Computed properties of SrPt2Zn3 (C2/m)

SrPt2Zn3 was built from SrPt2Zn3 (P6/mmm; itself a constructed crystal) by relaxing it anew from a structure of space group C2/m.

Structure relaxed by r2SCAN in the program VASP. Relaxed separately: PBEsol (VASP) and the machine-learned potential PET-OMat-S.

Computing times, on virtual CPUs of a shared Intel Xeon server
Method | k-points | One run
r2SCAN (VASP) | 8×8×5 | not given
r2SCAN (GPAW) | 8×8×5 | 30 min on 8 CPUs
PBEsol (VASP) | 8×8×5 | not given
OFR2 (VASP) | 8×8×5 | not given
PET-OMat-S | n/a | under 1 s on 1 CPU
One run is the wall time to compute the 12-atom cell from scratch, at fixed geometry with those k-points, plus any analysis of its bands, orbitals and charges, which differs between methods.

The density of states is a broadened average over interpolated bands, and can be 20% or more from the value at the Fermi level itself.

Property | Method and value
Formation energy (eV/atom) | r2SCAN gives −0.640, PBEsol gives −0.530, PET-OMat-S gives −0.587
Volume per atom (Å³) | r2SCAN gives 19.55, PBEsol gives 19.14, PET-OMat-S gives 20.22
Bulk modulus (GPa) | PET-OMat-S gives 68
Density of states within 0.4 eV of E_F (states/eV per atom) | r2SCAN gives 0.34, PBEsol gives 0.36

It has no band gap in r2SCAN.

At 0 K, PET-OMat-S finds no imaginary vibration in a supercell of 24 atoms. In r2SCAN another structure, of space group Cmcm, lies 33 meV/atom lower.

{"space_group": "C2/m (No. 12)", "abc_angstrom": [15.224, 4.294, 7.96], "angles": [90, 115.62, 90], "sites": [["Zn", "4i", 0.01, 0, 0.3435], ["Zn", "4i", 0.3148, 0, 0.5464], ["Zn", "4i", 0.3975, 0, 0.3098], ["Sr", "4i", 0.1536, 0, 0.0877], ["Pt", "4i", 0.1725, 0, 0.6393], ["Pt", "4i", 0.5177, 0, 0.1747]]}